Computed properties of In3GaAlP5 (Cm)

This crystal was modelled from In3GaAlSb5 (Cm; itself made from InSb by substitution) by replacing Sb by P.

Method
VASP relaxed the cell in PBE, with PBE PAW potentials (Al, P, Ga_d, In_d), a 520 eV cutoff, Gaussian smearing of 0.02 eV. A copy was also relaxed with the machine-learned potential SevenNet-l3i5.

Computing times, on virtual CPUs of a shared server
Method | k-points | One run
PBE (VASP) | 5×5×5 | 3.6 min on 2 CPUs
SevenNet-l3i5 | n/a | under 1 s on 1 CPU
One run is the wall time to compute the 10-atom cell from scratch, at fixed geometry with those k-points, plus any analysis of its bands, orbitals and charges, which differs between methods.

The formation energy's elemental references include orthorhombic P.

Structure
data_In3GaAlP5
_symmetry_space_group_name_H-M 'Cm'
_symmetry_Int_Tables_number 8
_cell_length_a 13.537
_cell_length_b 4.083
_cell_length_c 9.989
_cell_angle_alpha 90
_cell_angle_beta 119.5
_cell_angle_gamma 90
loop_
_atom_site_label
_atom_site_fract_x
_atom_site_fract_y
_atom_site_fract_z
Al1 0.3969 0 0.5915
Ga1 0.8025 0 0.208
In1 0.0004 0 0.9934
In2 0.1989 0 0.8058
In3 0.6 0 0.4004
P1 0.21 0 0.5566
P2 0.6093 0 0.1499
P3 0.9867 0 0.7264
P4 0.3931 0 0.349
P5 0.8023 0 0.969

Properties
Property | Method and value
Band gap (eV) | PBE gives 1.00
Formation energy (eV/atom) | PBE gives −0.334, SevenNet-l3i5 gives −0.344
Volume per atom (Å³) | PBE gives 24.03, SevenNet-l3i5 gives 24.10
Bulk modulus (GPa) | SevenNet-l3i5 gives 61
Harmonic-mean electron mass (m_e) | PBE gives 0.085
Harmonic-mean hole mass (m_e) | PBE gives 0.18

In PBE the gap is direct; the valence edge is mainly P p; the conduction edge is mainly P s and In s.

Stability
At 0 K, SevenNet-l3i5 finds no imaginary vibration in a supercell of 80 atoms.